Relaxed structures: TiNbVN3

A uniaxial stress strained TiNbVN3 along [100]. Positive strain is tensile. Indices refer to the conventional cell of the ordered crystal (Imm2). The atoms and the rest of the lattice relaxed, so that the only stress is the imposed one.

TiNbVN3 (Imm2), spin-polarized, unstable to distortion according to a learned potential, relaxed in PBE (VASP):
{"group": "Imm2", "cell": {"a": 3.005, "b": 4.287, "c": 9.11}, "sites": [["N", "2a", 0, 0, 0.3433], ["N", "2a", 0, 0, 0.6659], ["N", "2a", 0, 0, 0.9933], ["Nb", "2b", 0, 0.5, 0.6718], ["Ti", "2b", 0, 0.5, 0.9985], ["V", "2b", 0, 0.5, 0.3272]]}

TiNbVN3 (Imm2), spin-polarized, unstable to distortion according to a learned potential, relaxed in r2SCAN+rVV10 (VASP) (doubtful):
{"group": "Imm2", "cell": {"a": 3.035, "b": 4.279, "c": 9.077}, "sites": [["N", "2a", 0, 0, 0.3419], ["N", "2a", 0, 0, 0.6655], ["N", "2a", 0, 0, 0.9949], ["Nb", "2b", 0, 0.5, 0.6712], ["Ti", "2b", 0, 0.5, 0.9955], ["V", "2b", 0, 0.5, 0.331]]}

TiNbVN3 (Imm2), -1.5% uniaxial strain along [100], spin-polarized, relaxed in PBE (VASP):
{"group": "Imm2", "cell": {"a": 2.96, "b": 4.292, "c": 9.173}, "sites": [["N", "2a", 0, 0, 0.3437], ["N", "2a", 0, 0, 0.6659], ["N", "2a", 0, 0, 0.9928], ["Nb", "2b", 0, 0.5, 0.6718], ["Ti", "2b", 0, 0.5, 0.9988], ["V", "2b", 0, 0.5, 0.327]]}

TiNbVN3 (Imm2), +1.5% uniaxial strain along [100], spin-polarized, relaxed in PBE (VASP):
{"group": "Imm2", "cell": {"a": 3.05, "b": 4.28, "c": 9.049}, "sites": [["N", "2a", 0, 0, 0.343], ["N", "2a", 0, 0, 0.6659], ["N", "2a", 0, 0, 0.9939], ["Nb", "2b", 0, 0.5, 0.6719], ["Ti", "2b", 0, 0.5, 0.9981], ["V", "2b", 0, 0.5, 0.3271]]}

TiNbVN3 (Imm2), +3% uniaxial strain along [100], spin-polarized, relaxed in PBE (VASP):
{"group": "Imm2", "cell": {"a": 3.095, "b": 4.275, "c": 8.987}, "sites": [["N", "2a", 0, 0, 0.3421], ["N", "2a", 0, 0, 0.6662], ["N", "2a", 0, 0, 0.9943], ["Nb", "2b", 0, 0.5, 0.6715], ["Ti", "2b", 0, 0.5, 0.9976], ["V", "2b", 0, 0.5, 0.3283]]}

TiNbVN3 (Imm2), +3% uniaxial strain along [100], spin-polarized, relaxed in r2SCAN+rVV10 (VASP) (doubtful):
{"group": "Imm2", "cell": {"a": 3.125, "b": 4.263, "c": 8.958}, "sites": [["N", "2a", 0, 0, 0.341], ["N", "2a", 0, 0, 0.6655], ["N", "2a", 0, 0, 0.9963], ["Nb", "2b", 0, 0.5, 0.6718], ["Ti", "2b", 0, 0.5, 0.9943], ["V", "2b", 0, 0.5, 0.3311]]}

TiNbVN3 (Imm2), +3% uniaxial strain along [100], other dimensions held, spin-polarized, relaxed in PBE (VASP):
{"group": "Imm2", "cell": {"a": 3.095, "b": 4.287, "c": 9.11}, "sites": [["N", "2a", 0, 0, 0.3425], ["N", "2a", 0, 0, 0.666], ["N", "2a", 0, 0, 0.995], ["Nb", "2b", 0, 0.5, 0.6723], ["Ti", "2b", 0, 0.5, 0.9967], ["V", "2b", 0, 0.5, 0.3275]]}
